Relaxed structures: Sb3AsS6

In Sb3AsS6, one S atom in 24 (site 3 of 6) was replaced by P, Br or Bi. All runs used one cell of 40 atoms, in which the atoms and the lattice relaxed.

Sb3AsS6 (P21/m), relaxed in r2SCAN+D3(BJ):
{"group": "P2_1/m", "cell": {"a": 11.378, "b": 3.758, "c": 11.792, "beta": 102.28}, "sites": [["As", "2e", 0.3169, 0.25, 0.0437], ["S", "2e", 0.108, 0.75, 0.4263], ["S", "2e", 0.1132, 0.75, 0.9541], ["S", "2e", 0.2323, 0.25, 0.2041], ["S", "2e", 0.2757, 0.75, 0.7529], ["S", "2e", 0.3682, 0.25, 0.5252], ["S", "2e", 0.4462, 0.75, 0.1103], ["Sb", "2e", 0.0621, 0.75, 0.1465], ["Sb", "2e", 0.1532, 0.25, 0.5799], ["Sb", "2e", 0.4493, 0.75, 0.6706]]}

Sb3AsS6 (P21/m), relaxed in r2SCAN+D3(BJ)-ATM:
{"group": "P2_1/m", "cell": {"a": 11.428, "b": 3.761, "c": 11.852, "beta": 102.5}, "sites": [["As", "2e", 0.3171, 0.25, 0.0443], ["S", "2e", 0.1067, 0.75, 0.4254], ["S", "2e", 0.1127, 0.75, 0.9537], ["S", "2e", 0.2328, 0.25, 0.2034], ["S", "2e", 0.275, 0.75, 0.7512], ["S", "2e", 0.3674, 0.25, 0.5246], ["S", "2e", 0.446, 0.75, 0.1103], ["Sb", "2e", 0.0629, 0.75, 0.1453], ["Sb", "2e", 0.1529, 0.25, 0.5785], ["Sb", "2e", 0.4478, 0.75, 0.6698]]}

P substituting for S (site 3 of 6) in Sb3AsS6 (P21/m), 1 in 24, relaxed in r2SCAN+D3(BJ):
40
Lattice="0 -7.4378 0 11.5077 0 0.1715 -3.367 3.7189 11.6142" pbc="T T T"
As 3.579 -6.511 0.672
As 3.579 -2.786 0.672
S 10.087 -6.518 0.783
S 10.087 -2.779 0.783
S 4.891 -4.649 1.417
S 4.865 -0.93 1.506
Sb 0.203 -0.93 1.568
Sb 0.424 -4.649 1.732
S 2.141 -6.526 2.426
S 2.141 -2.772 2.426
S 7.565 -2.733 3.239
S 7.565 0.874 3.239
S -0.709 -0.93 4.018
Sb 5.26 -2.793 4.141
Sb 5.26 0.934 4.141
S -0.362 -4.649 4.804
Sb 8.417 -0.93 4.861
Sb 8.447 -4.649 5.352
S 5.733 -4.649 5.839
S 5.67 -0.93 5.781
S 2.568 -2.779 6.032
S 2.568 0.919 6.032
Sb -0.232 -2.799 6.633
Sb -0.232 0.939 6.633
S 8.667 -2.833 7.109
S 8.667 0.973 7.109
Sb 2.776 -4.649 7.726
Sb 2.906 -0.93 7.76
P 0.268 -4.649 8.363
S 0.64 -0.93 8.65
S 5.948 -0.93 9.438
S 6.032 2.789 9.403
Sb 7.839 -2.797 10.157
Sb 7.839 0.938 10.157
S 3.238 -2.826 10.398
S 3.238 0.966 10.398
S -1.957 2.789 10.877
S -1.895 -0.93 11.103
As 4.521 -0.93 11.168
As 4.569 2.789 11.168

P substituting for S (site 3 of 6) in Sb3AsS6 (P21/m), 1 in 24, relaxed in rVV10:
40
Lattice="0 -7.6565 0 11.6418 0 0.1146 -3.4613 3.8282 11.463" pbc="T T T"
As 3.578 -6.7 0.566
As 3.578 -2.871 0.566
S 10.158 -6.702 0.782
S 10.158 -2.869 0.782
S 4.931 -4.785 1.329
S 4.919 -0.957 1.369
Sb 0.244 -0.957 1.643
Sb 0.382 -4.785 1.698
S 2.17 -6.713 2.409
S 2.17 -2.858 2.409
S 7.68 -2.837 3.135
S 7.68 0.923 3.135
Sb 5.288 -2.865 3.991
Sb 5.288 0.951 3.991
S -0.608 -0.957 4.25
S -0.452 -4.785 4.644
Sb 8.504 -0.957 4.875
Sb 8.467 -4.785 5.161
S 5.706 -4.785 5.708
S 5.67 -0.957 5.688
S 2.557 -2.864 5.883
S 2.557 0.95 5.883
Sb -0.246 -2.918 6.584
Sb -0.246 1.004 6.584
S 8.754 -2.904 7.037
S 8.754 0.99 7.037
Sb 2.846 -4.785 7.622
Sb 2.938 -0.957 7.592
P 0.322 -4.785 8.369
S 0.556 -0.957 8.467
S 5.969 -0.957 9.189
S 6.011 2.871 9.187
Sb 7.849 -2.884 9.936
Sb 7.849 0.97 9.936
S 3.225 -2.894 10.244
S 3.225 0.98 10.244
S -2.007 2.871 10.736
S -1.964 -0.957 10.849
As 4.566 -0.957 11.013
As 4.581 2.871 11.031

P substituting for S (site 3 of 6) in Sb3AsS6 (P21/m), 1 in 24, relaxed in r2SCAN+D3(BJ)-ATM:
40
Lattice="0 -7.4423 0 11.5559 0 0.1738 -3.3796 3.7211 11.6727" pbc="T T T"
As 3.594 -6.515 0.694
As 3.594 -2.788 0.694
S 10.138 -6.524 0.781
S 10.138 -2.778 0.781
S 4.908 -4.651 1.434
S 4.876 -0.93 1.527
Sb 0.193 -0.93 1.564
Sb 0.438 -4.651 1.74
S 2.147 -6.528 2.437
S 2.147 -2.775 2.437
S 7.585 -2.734 3.265
S 7.585 0.873 3.265
S -0.739 -0.93 4.007
Sb 5.286 -2.797 4.178
Sb 5.286 0.937 4.178
S -0.366 -4.651 4.826
Sb 8.448 -0.93 4.877
Sb 8.494 -4.651 5.384
S 5.701 -0.93 5.814
S 5.769 -4.651 5.875
S 2.585 -2.783 6.071
S 2.585 0.922 6.071
Sb -0.231 -2.799 6.653
Sb -0.231 0.938 6.653
S 8.718 -2.833 7.135
S 8.718 0.973 7.135
Sb 2.777 -4.651 7.765
Sb 2.911 -0.93 7.801
P 0.262 -4.651 8.384
S 0.644 -0.93 8.681
S 5.975 -0.93 9.498
S 6.065 2.791 9.457
Sb 7.874 -2.798 10.215
Sb 7.874 0.938 10.215
S 3.261 -2.827 10.453
S 3.261 0.967 10.453
S -1.974 2.791 10.931
S -1.908 -0.93 11.164
As 4.54 -0.93 11.218
As 4.597 2.791 11.217

Br substituting for S (site 3 of 6) in Sb3AsS6 (P21/m), 1 in 24, relaxed in r2SCAN+D3(BJ):
40
Lattice="0 -7.5492 0 11.4843 0 0.3905 -3.1507 3.7746 11.7108" pbc="T T T"
As 3.735 -6.601 0.843
As 3.735 -2.835 0.843
S 10.123 -6.611 0.936
S 10.123 -2.825 0.936
Sb 0.301 -4.718 1.574
S 4.944 -0.944 1.641
S 4.92 -4.718 1.723
Sb 0.389 -0.944 1.657
S 2.138 -6.606 2.455
S 2.138 -2.83 2.455
S 7.526 -6.549 3.367
S 7.526 -2.888 3.367
Sb 5.236 -2.832 4.208
Sb 5.236 0.945 4.208
S -0.569 -4.718 4.508
S -0.074 -0.944 4.944
Sb 8.339 -0.944 5.169
Sb 8.381 -4.718 5.266
S 5.582 -4.718 5.907
S 5.876 -0.944 5.894
S 2.687 -2.809 6.369
S 2.687 0.922 6.369
Sb -0.289 -2.834 6.568
Sb -0.289 0.947 6.568
S 8.638 -2.718 7.126
S 8.638 0.831 7.126
Sb 3.367 -4.718 7.872
Sb 2.677 -0.944 8.093
S 0.22 -0.944 8.459
Br 1.001 2.831 9.137
S 6.277 -0.944 9.663
S 6.24 2.831 9.715
Sb 8.071 -2.827 10.447
Sb 8.071 0.94 10.447
S 3.515 -2.794 10.567
S 3.515 0.907 10.567
S -1.718 -0.944 11.097
S -1.693 2.831 11.18
As 4.75 -0.944 11.366
As 4.699 2.831 11.389

Br substituting for S (site 3 of 6) in Sb3AsS6 (P21/m), 1 in 24, relaxed in rVV10:
40
Lattice="0 -7.7799 0 11.692 0 0.181 -3.4123 3.89 11.4489" pbc="T T T"
As 3.713 -6.8 0.632
As 3.713 -2.925 0.632
S 10.245 -6.812 0.858
S 10.245 -2.913 0.858
S 4.992 -0.972 1.429
S 4.972 -4.862 1.471
Sb 0.325 -4.862 1.583
Sb 0.4 -0.972 1.629
S 2.204 -6.799 2.385
S 2.204 -2.926 2.385
S 7.657 -6.744 3.163
S 7.657 -2.981 3.163
Sb 5.278 -2.911 3.968
Sb 5.278 0.966 3.968
S -0.636 -4.862 4.433
S -0.313 -0.972 4.736
Sb 8.484 -4.862 5.024
Sb 8.407 -0.972 5.063
S 5.622 -4.862 5.713
S 5.807 -0.972 5.697
S 2.628 -2.899 5.962
S 2.628 0.954 5.962
Sb -0.279 -2.881 6.474
Sb -0.279 0.936 6.474
S 8.78 -2.828 6.983
S 8.78 0.883 6.983
Sb 3.349 -4.862 7.437
Sb 2.873 -0.972 7.754
S 0.411 -0.972 8.361
Br 0.768 2.917 8.797
S 6.078 -0.972 9.263
S 6.028 2.917 9.272
Sb 7.905 -2.906 10.004
Sb 7.905 0.961 10.004
S 3.299 -2.849 10.229
S 3.299 0.904 10.229
S -1.991 -0.972 10.712
S -1.952 2.917 10.812
As 4.526 2.917 11.026
As 4.581 -0.972 11.067

Br substituting for S (site 3 of 6) in Sb3AsS6 (P21/m), 1 in 24, relaxed in r2SCAN+D3(BJ)-ATM:
40
Lattice="0 -7.5357 0 11.6079 0 0.4134 -3.1646 3.7679 11.8119" pbc="T T T"
As 3.816 -6.597 0.886
As 3.816 -2.823 0.886
S 10.285 -6.589 0.959
S 10.285 -2.831 0.959
Sb 0.31 -4.71 1.549
Sb 0.479 -0.942 1.669
S 5.03 -0.942 1.677
S 4.982 -4.71 1.782
S 2.195 -6.606 2.47
S 2.195 -2.814 2.47
S 7.575 -6.53 3.427
S 7.575 -2.89 3.427
Sb 5.282 -2.819 4.276
Sb 5.282 0.935 4.276
S -0.712 -4.71 4.443
S -0.087 -0.942 4.928
Sb 8.415 -0.942 5.2
Sb 8.42 -4.71 5.318
S 5.577 -4.71 5.959
S 5.972 -0.942 5.964
Sb -0.336 -2.835 6.544
S 2.741 -2.767 6.529
S 2.741 0.883 6.529
Sb -0.336 0.951 6.544
S 8.756 -2.703 7.181
S 8.756 0.819 7.181
Sb 3.401 -4.71 8.02
Sb 2.547 -0.942 8.239
S 0.045 -0.942 8.414
Br 1.036 2.826 9.231
S 6.406 -0.942 9.774
S 6.375 2.826 9.844
Sb 8.211 -2.822 10.566
Sb 8.211 0.938 10.566
S 3.641 -2.812 10.689
S 3.641 0.929 10.689
S -1.698 -0.942 11.193
S -1.671 2.826 11.266
As 4.878 -0.942 11.467
As 4.831 2.826 11.518

Bi substituting for S (site 3 of 6) in Sb3AsS6 (P21/m), 1 in 24, relaxed in r2SCAN+D3(BJ):
40
Lattice="0 -7.5337 0 11.4357 0 0.1813 -3.3374 3.7669 11.6775" pbc="T T T"
As 3.555 -6.599 0.72
As 3.555 -2.819 0.72
S 9.978 -6.583 0.766
S 9.978 -2.834 0.766
S 4.81 -4.709 1.474
S 4.821 -0.942 1.527
Sb 0.315 -4.709 1.679
Sb 0.217 -0.942 1.711
S 2.07 -6.607 2.444
S 2.07 -2.81 2.444
S 7.56 -2.792 3.238
S 7.56 0.908 3.238
Sb 5.276 -2.814 4.11
Sb 5.276 0.931 4.11
S -0.461 -0.942 4.538
S -0.273 -4.709 4.786
Sb 8.391 -0.942 5.081
Sb 8.363 -4.709 5.171
S 5.762 -4.709 5.792
S 5.643 -0.942 5.792
S 2.567 -2.826 6.048
S 2.567 0.943 6.048
Sb -0.238 -2.869 6.608
Sb -0.238 0.986 6.608
S 8.611 -2.855 7.038
S 8.611 0.972 7.038
Sb 3.028 -4.709 7.709
Sb 2.86 -0.942 7.721
S 0.491 -0.942 8.435
Bi 0.304 2.825 8.907
S 5.95 -0.942 9.476
S 5.991 2.825 9.49
Sb 7.765 -2.828 10.25
Sb 7.765 0.944 10.25
S 3.219 -2.846 10.374
S 3.219 0.962 10.374
S -1.915 -0.942 11.152
As 4.468 -0.942 11.188
S -1.996 2.825 11.152
As 4.469 2.825 11.202

Bi substituting for S (site 3 of 6) in Sb3AsS6 (P21/m), 1 in 24, relaxed in rVV10:
40
Lattice="0 -7.7024 0 11.7533 0 0.0775 -3.5328 3.8512 11.4771" pbc="T T T"
As 3.564 -6.732 0.593
As 3.564 -2.895 0.593
S 10.251 -6.734 0.739
S 10.251 -2.894 0.739
S 4.922 -4.814 1.299
S 4.906 -0.963 1.374
Sb 0.382 -4.814 1.696
Sb 0.199 -0.963 1.688
S 2.148 -6.75 2.426
S 2.148 -2.878 2.426
S 7.727 -2.855 3.077
S 7.727 0.929 3.077
Sb 5.357 -2.88 3.951
Sb 5.357 0.954 3.951
S -0.626 -0.963 4.368
S -0.448 -4.814 4.613
Sb 8.547 -0.963 4.906
Sb 8.545 -4.814 5.022
S 5.833 -4.814 5.653
S 5.715 -0.963 5.657
S 2.577 -2.888 5.847
S 2.577 0.963 5.847
Sb -0.278 -2.932 6.545
Sb -0.278 1.006 6.545
S 8.851 -2.913 6.947
S 8.851 0.987 6.947
Sb 3.114 -4.814 7.513
Sb 2.918 -0.963 7.54
S 0.495 -0.963 8.345
Bi 0.385 2.888 8.869
S 5.973 -0.963 9.179
S 6.038 2.888 9.189
Sb 7.853 -2.888 9.92
Sb 7.853 0.963 9.92
S 3.237 -2.914 10.209
S 3.237 0.988 10.209
S -2.156 2.888 10.805
S -2.046 -0.963 10.852
As 4.564 -0.963 11
As 4.574 2.888 11.015

Bi substituting for S (site 3 of 6) in Sb3AsS6 (P21/m), 1 in 24, relaxed in r2SCAN+D3(BJ)-ATM:
40
Lattice="0 -7.5425 0 11.4658 0 0.1763 -3.3522 3.7713 11.7376" pbc="T T T"
As 3.558 -6.607 0.733
As 3.558 -2.821 0.733
S 10.009 -6.59 0.759
S 10.009 -2.838 0.759
S 4.814 -4.714 1.482
S 4.825 -0.943 1.537
Sb 0.306 -4.714 1.681
Sb 0.223 -0.943 1.714
S 2.067 -6.614 2.453
S 2.067 -2.814 2.453
S 7.582 -2.792 3.267
S 7.582 0.907 3.267
Sb 5.297 -2.818 4.133
Sb 5.297 0.932 4.133
S -0.478 -0.943 4.557
S -0.283 -4.714 4.809
Sb 8.413 -0.943 5.108
Sb 8.385 -4.714 5.206
S 5.776 -4.714 5.817
S 5.651 -0.943 5.813
S 2.568 -2.831 6.082
S 2.568 0.946 6.082
Sb -0.244 -2.874 6.632
Sb -0.244 0.988 6.632
S 8.638 -2.86 7.069
S 8.638 0.975 7.069
Sb 3.024 -4.714 7.744
Sb 2.856 -0.943 7.75
S 0.486 -0.943 8.46
Bi 0.295 2.828 8.935
S 5.969 -0.943 9.522
S 6.009 2.828 9.539
Sb 7.784 -2.832 10.304
Sb 7.784 0.946 10.304
S 3.23 -2.85 10.419
S 3.23 0.964 10.419
S -1.932 -0.943 11.218
As 4.481 -0.943 11.227
S -2.007 2.828 11.216
As 4.48 2.828 11.243
